Computed properties of CsIn2NbTe4 (I-42m)

This crystal was derived from CsTl2NbTe4 (I-42m) by replacing Tl by In.

Our DFT code relaxed the cell in r2SCAN, with our DFT code's soft PAW datasets, plane waves to 500 eV, Gaussian smearing of 0.02 eV. That geometry also served for G0W0@r2SCAN (VASP). A copy was also relaxed with PBEsol (our DFT code).

Computing times, on virtual CPUs of a shared AMD EPYC server
Method | k-points | One run
r2SCAN (our DFT code) | 5×5×5 | 75 s on 1 CPU
PBEsol (our DFT code) | 5×5×5 | 41 s on 1 CPU
LAK (VASP) | 5×5×5 | not given
HSE06 (our DFT code) | 3×3×3 | 45 s on 2 CPUs
G0W0@r2SCAN (VASP) | 3×3×3 | not given
evGW0@PBEsol (VASP) | 2×2×2 | not given
PBEsol+DMFT (w2dynamics) | 6×6×6 | not given
One run is the wall time to compute the 8-atom cell from scratch, at fixed geometry with those k-points, plus any analysis of its bands, orbitals and charges, which differs between methods. DMFT's k-points and times are for primitive cells, which can have fewer atoms, and one run covers its bands and all the iterations of its loop.

The G0W0@r2SCAN k-mesh misses a band edge, which was reached by a step of 0.44 eV along the r2SCAN bands. Spin-orbit coupling is left out of the properties listed below, though the crystal holds Te.

Property | r2SCAN | G0W0@r2SCAN | PBEsol
Band gap (eV) | 1.40 | 2.06 | 0.96
Formation energy (eV/atom) | −0.555 | n/a | −0.367
Volume per atom (Å³) | 39.72 | n/a | 36.76
Bulk modulus (GPa) | n/a | n/a | 17
Harmonic-mean electron mass (m_e) | 0.848 | n/a | 0.708
Harmonic-mean hole mass (m_e) | 0.45 | n/a | 0.38

In r2SCAN the gap is indirect; the valence edge is mainly Te p and In s; the conduction edge is mainly Nb d and In p. The self-consistent evGW0@PBEsol in the program VASP gives a band gap of 2.16 eV. Dynamical mean-field theory (PBEsol+DMFT in w2dynamics; U = 3 eV and J = 0.48 eV on Nb d; a static U of 2 eV on Te p) describes the paramagnet at 600 K. Such results depend on U and J, and a gap is typically 0.6 eV off. The paramagnet is an insulator, whose states are 25% Nb d just below the gap and 57% just above. It has a gap of about 1.2 eV and no large unscreened d moment.

At 0 K, r2SCAN finds no imaginary vibration at the zone centre.

data_CsIn2NbTe4
_symmetry_space_group_name_H-M 'I-42m'
_symmetry_Int_Tables_number 121
_cell_length_a 8.296
_cell_length_b 8.296
_cell_length_c 9.234
_cell_angle_alpha 90
_cell_angle_beta 90
_cell_angle_gamma 90
loop_
_atom_site_label
_atom_site_fract_x
_atom_site_fract_y
_atom_site_fract_z
Nb1 0 0 0.5
Te1 0.1895 0.1895 0.3503
Cs1 0 0 0
In1 0 0.5 0

Nb has 4 Te at 2.62 Å.